Relaxed structures: YSc2InN4

In YSc2InN4, one Sc atom in 8 (site 1 of 2) was replaced by Zr or Hf. All runs used one cell of 32 atoms, in which the atoms and the lattice relaxed.

Zr substituting for Sc (site 1 of 2) in YSc2InN4 (I-4m2), 1 in 8, relaxed in PBE (VASP):
{"group": "I-42m", "cell": {"a": 6.621, "c": 18.749}, "sites": [["In", "4c", 0, 0.5, 0], ["In", "4e", 0, 0, 0.2504], ["N", "4e", 0, 0, 0.1171], ["N", "4e", 0, 0, 0.3826], ["N", "8h", 0, 0.5, 0.1315], ["N", "8i", 0.2466, 0.2466, 0.9963], ["N", "8i", 0.2498, 0.2498, 0.7544], ["Sc", "2b", 0, 0, 0.5], ["Sc", "4d", 0, 0.5, 0.25], ["Sc", "8i", 0.2489, 0.2489, 0.3742], ["Y", "8i", 0.2491, 0.2491, 0.626], ["Zr", "2a", 0, 0, 0]]}

Hf substituting for Sc (site 1 of 2) in YSc2InN4 (I-4m2), 1 in 8, relaxed in PBE (VASP):
{"group": "I-42m", "cell": {"a": 6.612, "c": 18.777}, "sites": [["Hf", "2a", 0, 0, 0], ["In", "4c", 0, 0.5, 0], ["In", "4e", 0, 0, 0.2507], ["N", "4e", 0, 0, 0.1158], ["N", "4e", 0, 0, 0.3835], ["N", "8h", 0, 0.5, 0.1316], ["N", "8i", 0.2444, 0.2444, 0.9963], ["N", "8i", 0.2497, 0.2497, 0.7544], ["Sc", "2b", 0, 0, 0.5], ["Sc", "4d", 0, 0.5, 0.25], ["Sc", "8i", 0.2494, 0.2494, 0.3743], ["Y", "8i", 0.2494, 0.2494, 0.626]]}
